Tetragonal Hf4Fe3Pt from first principles

This crystal was modelled from Ti4Fe3Ir (P4/mmm) by replacing Ti by Hf, then replacing Ir by Pt.

How was it computed?
We optimised the atoms and lattice with plane-wave PBEsol in our DFT code, keeping the symmetry. For comparison we relaxed it with the hybrid HSE06 (our DFT code) and the machine-learned potential MACE-MPA-0.

Computing times, on virtual CPUs of a shared AMD EPYC server
Method | k-points | One run
PBEsol (our DFT code) | 12×12×3 | 54 s on 1 CPU
r2SCAN (our DFT code) | 12×12×3 | 41 s on 1 CPU
TASK (VASP) | 12×12×3 | not given
HSE06 (our DFT code) | 10×10×3 | 43 s on 8 CPUs
HSE12s (our DFT code) | 10×10×3 | 51 s on 8 CPUs
MACE-MPA-0 | n/a | under 1 s on 1 CPU
PBEsol+DMFT (w2dynamics) | 12×12×4 | not given
One run is the wall time to compute the 8-atom cell from scratch, at fixed geometry with those k-points, plus any analysis of its bands, orbitals and charges, which differs between methods. DMFT's k-points and times are for primitive cells, which can have fewer atoms, and one run covers its bands and all the iterations of its loop.

PBEsol: This metal's shear constants change too much with the k-mesh or smearing to give. The properties listed below are for a state with no moment on Fe. HSE06 tends to make a metal's bands too wide and its moments too large, so a GGA is often nearer to measurement. The density of states is a broadened average over interpolated bands, and can be 20% or more from the value at the Fermi level itself.

Where are the atoms?
The crystal is tetragonal (P4/mmm). Its primitive cell in JSON:
{"lattice_angstrom": [[3.0763, 0.0, 0.0], [0.0, 3.0763, 0.0], [0.0, 0.0, 13.1825]], "species": ["Hf", "Hf", "Hf", "Hf", "Fe", "Fe", "Fe", "Pt"], "fractional": [[0.0, 0.0, 0.1186], [0.0, 0.0, 0.8814], [0.0, 0.0, 0.3579], [0.0, 0.0, 0.6421], [0.5, 0.5, 0.0], [0.5, 0.5, 0.2386], [0.5, 0.5, 0.7614], [0.5, 0.5, 0.5]]}

What does the calculation predict?
Formation energy (eV/atom): PBEsol gives −0.485, HSE06 gives −0.150, MACE-MPA-0 gives −0.478
Volume per atom (Å³): PBEsol gives 15.59, HSE06 gives 16.09, MACE-MPA-0 gives 16.19
Bulk modulus (GPa): PBEsol gives 188, MACE-MPA-0 gives 134
Density of states at E_F (states/eV per atom): PBEsol gives 0.55, HSE06 gives 0.26

It has no band gap in PBEsol, and the states at the Fermi level are mainly Fe d and Hf d. It has none in HSE06 or HSE12s either. Dynamical mean-field theory (PBEsol+DMFT in w2dynamics; U = 6.6 eV and J = 0.82 eV on Fe d) describes the paramagnet at 600 K. Such results depend on U and J. The paramagnet is a Fermi liquid. It has a mass enhancement of 1.3 and no large unscreened d moment.

What is known of its stability?
At 0 K, PBEsol finds no imaginary vibration at the zone centre, though MACE-MPA-0 finds it unstable, with imaginary vibration in a supercell of 32 atoms (down to 34i cm⁻¹).